Relaxed structures: TaCu3

One point defect at a time was put into TaCu3: Cu vacancy (8-fold site); Cu vacancy (13-fold site). The perfect cell has 32 atoms. Its lattice was held, and the atoms relaxed.

TaCu3 (P4/mmm), relaxed in r2SCAN+D3(BJ)-ATM+SOC:
{"group": "P4/mmm", "cell": {"a": 2.828, "c": 6.492}, "sites": [["Cu", "1b", 0, 0, 0.5], ["Cu", "2h", 0.5, 0.5, 0.2817], ["Ta", "1a", 0, 0, 0]]}

A neutral Cu vacancy (8-fold site) in TaCu3 (P4/mmm), 32-atom cell, relaxed in r2SCAN:
{"group": "I4/mmm", "cell": {"a": 8.023, "c": 13.042}, "sites": [["Cu", "2b", 0, 0, 0.5], ["Cu", "4c", 0, 0.5, 0], ["Cu", "8h", 0.247, 0.247, 0.5], ["Cu", "16n", 0, 0.2396, 0.1057], ["Cu", "16n", 0, 0.2525, 0.3907], ["Ta", "4d", 0, 0.5, 0.25], ["Ta", "4e", 0, 0, 0.2541], ["Ta", "8f", 0.25, 0.25, 0.25]]}

A neutral Cu vacancy (8-fold site) in TaCu3 (P4/mmm), 32-atom cell, relaxed in PBEsol:
{"group": "I4/mmm", "cell": {"a": 7.986, "c": 12.987}, "sites": [["Cu", "2b", 0, 0, 0.5], ["Cu", "4c", 0, 0.5, 0], ["Cu", "8h", 0.2466, 0.2466, 0.5], ["Cu", "16n", 0, 0.2386, 0.1058], ["Cu", "16n", 0, 0.2525, 0.3901], ["Ta", "4d", 0, 0.5, 0.25], ["Ta", "4e", 0, 0, 0.254], ["Ta", "8f", 0.25, 0.25, 0.25]]}

A neutral Cu vacancy (8-fold site) in TaCu3 (P4/mmm), 32-atom cell, relaxed in r2SCAN+D3(BJ)-ATM+SOC:
{"group": "I4/mmm", "cell": {"a": 7.999, "c": 12.985}, "sites": [["Cu", "2b", 0, 0, 0.5], ["Cu", "4c", 0, 0.5, 0], ["Cu", "8h", 0.2469, 0.2469, 0.5], ["Cu", "16n", 0, 0.2389, 0.1054], ["Cu", "16n", 0, 0.2525, 0.3907], ["Ta", "4d", 0, 0.5, 0.25], ["Ta", "4e", 0, 0, 0.2542], ["Ta", "8f", 0.25, 0.25, 0.25]]}

A neutral Cu vacancy (13-fold site) in TaCu3 (P4/mmm), 32-atom cell, relaxed in r2SCAN:
{"group": "I4mm", "cell": {"a": 8.023, "c": 13.042}, "sites": [["Cu", "2a", 0, 0, 0.3628], ["Cu", "2a", 0, 0, 0.6395], ["Cu", "2a", 0, 0, 0.8637], ["Cu", "4b", 0, 0.5, 0.1444], ["Cu", "4b", 0, 0.5, 0.357], ["Cu", "8c", 0.2426, 0.2426, 0.6408], ["Cu", "8c", 0.2485, 0.2485, 0.3586], ["Cu", "8d", 0, 0.2351, 0.2421], ["Cu", "8d", 0, 0.2474, 0.7529], ["Ta", "8d", 0, 0.248, 0.0046], ["Ta", "8d", 0, 0.2531, 0.4988]]}

A neutral Cu vacancy (13-fold site) in TaCu3 (P4/mmm), 32-atom cell, relaxed in PBEsol:
{"group": "I4mm", "cell": {"a": 7.986, "c": 12.987}, "sites": [["Cu", "2a", 0, 0, 0.3635], ["Cu", "2a", 0, 0, 0.6389], ["Cu", "2a", 0, 0, 0.8644], ["Cu", "4b", 0, 0.5, 0.1443], ["Cu", "4b", 0, 0.5, 0.3573], ["Cu", "8c", 0.242, 0.242, 0.6404], ["Cu", "8c", 0.2484, 0.2484, 0.3591], ["Cu", "8d", 0, 0.2338, 0.2413], ["Cu", "8d", 0, 0.2473, 0.7531], ["Ta", "8d", 0, 0.2477, 0.005], ["Ta", "8d", 0, 0.2533, 0.4986]]}

A neutral Cu vacancy (13-fold site) in TaCu3 (P4/mmm), 32-atom cell, relaxed in r2SCAN+D3(BJ)-ATM+SOC:
{"group": "I4mm", "cell": {"a": 7.999, "c": 12.985}, "sites": [["Cu", "2a", 0, 0, 0.3629], ["Cu", "2a", 0, 0, 0.6395], ["Cu", "2a", 0, 0, 0.8638], ["Cu", "4b", 0, 0.5, 0.1446], ["Cu", "4b", 0, 0.5, 0.3569], ["Cu", "8c", 0.2424, 0.2424, 0.6409], ["Cu", "8c", 0.2484, 0.2484, 0.3585], ["Cu", "8d", 0, 0.2345, 0.2417], ["Cu", "8d", 0, 0.2474, 0.753], ["Ta", "8d", 0, 0.2478, 0.0047], ["Ta", "8d", 0, 0.2531, 0.4988]]}
